Relaxed structures: Hf4CuZn

Films of Hf4CuZn with (110) faces were cut to different thicknesses. Each has the bulk's composition, and bare surfaces. The in-plane lattice was held at the bulk's, and all atoms relaxed.

The (110) surface of Hf4CuZn (P4/mmm), 4.5 Å film, relaxed in r2SCAN (VASP):
12
Lattice="11.2549 0 0 0 4.4936 0 0 0 15.2302" pbc="T T F"
Zn 5.627 0 6.171
Hf 1.867 0 6.603
Hf 9.388 0 6.603
Hf 3.992 2.247 6.634
Hf 7.263 2.247 6.634
Cu 0 2.247 6.854
Cu 0 0 8.377
Hf 3.992 0 8.596
Hf 7.263 0 8.596
Hf 1.867 2.247 8.627
Hf 9.388 2.247 8.627
Zn 5.627 2.247 9.06

The (110) surface of Hf4CuZn (P4/mmm), 4.5 Å film, relaxed in PBEsol (VASP):
12
Lattice="11.1475 0 0 0 4.4641 0 0 0 15.2302" pbc="T T F"
Zn 5.574 0 6.179
Hf 1.838 0 6.598
Hf 9.31 0 6.598
Hf 3.935 2.232 6.656
Hf 7.213 2.232 6.656
Cu 0 2.232 6.834
Cu 0 0 8.396
Hf 3.935 0 8.575
Hf 7.213 0 8.575
Hf 1.838 2.232 8.632
Hf 9.31 2.232 8.632
Zn 5.574 2.232 9.052

The (110) surface of Hf4CuZn (P4/mmm), 6.7 Å film, relaxed in r2SCAN (VASP):
18
Lattice="11.2549 0 0 0 4.4936 0 0 0 17.4603" pbc="T T F"
Zn 5.627 0 6.395
Hf 1.681 0 6.587
Hf 9.574 0 6.587
Hf 3.898 2.247 6.57
Hf 7.357 2.247 6.57
Cu 0 2.247 6.682
Cu 0 0 8.73
Hf 3.833 0 8.73
Hf 7.422 0 8.73
Hf 1.748 2.247 8.73
Zn 5.627 2.247 8.73
Hf 9.507 2.247 8.73
Cu 0 2.247 10.778
Hf 1.681 0 10.874
Hf 9.574 0 10.874
Hf 3.898 2.247 10.89
Hf 7.357 2.247 10.89
Zn 5.627 0 11.066

The (110) surface of Hf4CuZn (P4/mmm), 6.7 Å film, relaxed in PBEsol (VASP):
18
Lattice="11.1475 0 0 0 4.4641 0 0 0 17.4603" pbc="T T F"
Zn 5.574 0 6.411
Hf 1.669 0 6.594
Hf 9.478 0 6.594
Hf 3.847 2.232 6.597
Hf 7.3 2.232 6.597
Cu 0 2.232 6.683
Cu 0 0 8.73
Hf 3.791 0 8.73
Hf 7.357 0 8.73
Hf 1.723 2.232 8.73
Zn 5.574 2.232 8.73
Hf 9.424 2.232 8.73
Cu 0 2.232 10.777
Hf 1.669 0 10.867
Hf 9.478 0 10.867
Hf 3.847 2.232 10.864
Hf 7.3 2.232 10.864
Zn 5.574 0 11.05

The (110) surface of Hf4CuZn (P4/mmm), 8.9 Å film, relaxed in r2SCAN (VASP):
24
Lattice="11.2549 0 0 0 4.4936 0 0 0 19.6905" pbc="T T F"
Zn 5.627 0 6.351
Hf 3.912 2.247 6.543
Hf 7.342 2.247 6.543
Hf 1.661 0 6.592
Hf 9.594 0 6.592
Cu 0 2.247 6.675
Cu 0 0 8.69
Hf 3.856 0 8.68
Hf 7.398 0 8.68
Hf 1.785 2.247 8.71
Hf 9.469 2.247 8.71
Zn 5.627 2.247 8.804
Zn 5.627 0 10.886
Hf 1.785 0 10.98
Hf 9.469 0 10.98
Cu 0 2.247 11.001
Hf 3.856 2.247 11.01
Hf 7.398 2.247 11.01
Cu 0 0 13.015
Hf 3.912 0 13.147
Hf 7.342 0 13.147
Hf 1.661 2.247 13.098
Hf 9.594 2.247 13.098
Zn 5.627 2.247 13.339

The (110) surface of Hf4CuZn (P4/mmm), 8.9 Å film, relaxed in PBEsol (VASP):
24
Lattice="11.1475 0 0 0 4.4641 0 0 0 19.6905" pbc="T T F"
Zn 5.574 0 6.392
Hf 1.637 0 6.611
Hf 9.51 0 6.611
Hf 3.857 2.232 6.562
Hf 7.29 2.232 6.562
Cu 0 2.232 6.682
Hf 3.816 0 8.679
Hf 7.332 0 8.679
Hf 1.763 2.232 8.713
Hf 9.385 2.232 8.713
Cu 0 0 8.758
Zn 5.574 2.232 8.812
Zn 5.574 0 10.879
Cu 0 2.232 10.933
Hf 1.763 0 10.977
Hf 9.385 0 10.977
Hf 3.816 2.232 11.012
Hf 7.332 2.232 11.012
Cu 0 0 13.008
Hf 3.857 0 13.128
Hf 7.29 0 13.128
Hf 1.637 2.232 13.08
Hf 9.51 2.232 13.08
Zn 5.574 2.232 13.299
